Ce2CuRuSi2 (P-4m2)

Ce2CuRuSi2 was built from CeMnSi (P4/nmm) by making a 1 + 1 superlattice of Mn and Ru (100) planes, then replacing Mn by Cu.

Method
PBEsol: plane-wave DFT (GPAW), gave the structure
MACE-MPA-0: machine-learned potential, relaxed for itself
mBEEF: meta-GGA DFT (VASP), at the PBEsol geometry
LDA: plane-wave DFT (VASP), at the PBEsol geometry

Computing times, on virtual CPUs of a shared Intel Xeon server
Method | k-points | One run
PBEsol (GPAW) | 9×9×6 | 4 min on 8 CPUs
LDA (VASP) | 9×9×6 | not given
r2SCAN (VASP) | 9×9×6 | not given
mBEEF (VASP) | 9×9×6 | not given
MACE-MPA-0 | n/a | under 1 s on 1 CPU
One run is the wall time to compute the 6-atom cell from scratch, at fixed geometry with those k-points, plus any analysis of its bands, orbitals and charges, which differs between methods.

mBEEF is a meta-GGA that was fitted to molecules, solids and adsorption together. The density of states is a broadened average over interpolated bands, and can be 20% or more from the value at the Fermi level itself. Bulk Ce2CuRuSi2 was computed with parallel spins. At its relaxed geometry under PBEsol, one antiparallel start ends within 15 meV per magnetic atom, so the true order is left open.

Properties
Property | Method and value
Formation energy (eV/atom) | PBEsol gives −0.532, MACE-MPA-0 gives −0.571
Spin moment per atom (μB) | PBEsol gives 0.20, mBEEF gives 0.49, LDA gives 0.12
Volume per atom (Å³) | PBEsol gives 18.46, MACE-MPA-0 gives 19.39
Bulk modulus (GPa) | MACE-MPA-0 gives 66
Density of states at E_F (states/eV per atom) | PBEsol gives 2.32, mBEEF gives 1.35, LDA gives 2.33

It has no band gap in PBEsol, and the states at the Fermi level are mainly Ce f. In VASP, PBEsol gives a density of states at E_F of 2.08 states/eV per atom.

Stability
At 0 K, MACE-MPA-0 finds no imaginary vibration in a supercell of 48 atoms.

Structure
Tetragonal, P-4m2 (No. 115), with a = 4.055 Å, c = 6.736 Å
Si 2g (1/2, 0, 0.200)
Ru 1a (0, 0, 0)
Cu 1b (1/2, 1/2, 0)
Ce 2g (0, 1/2, 0.340)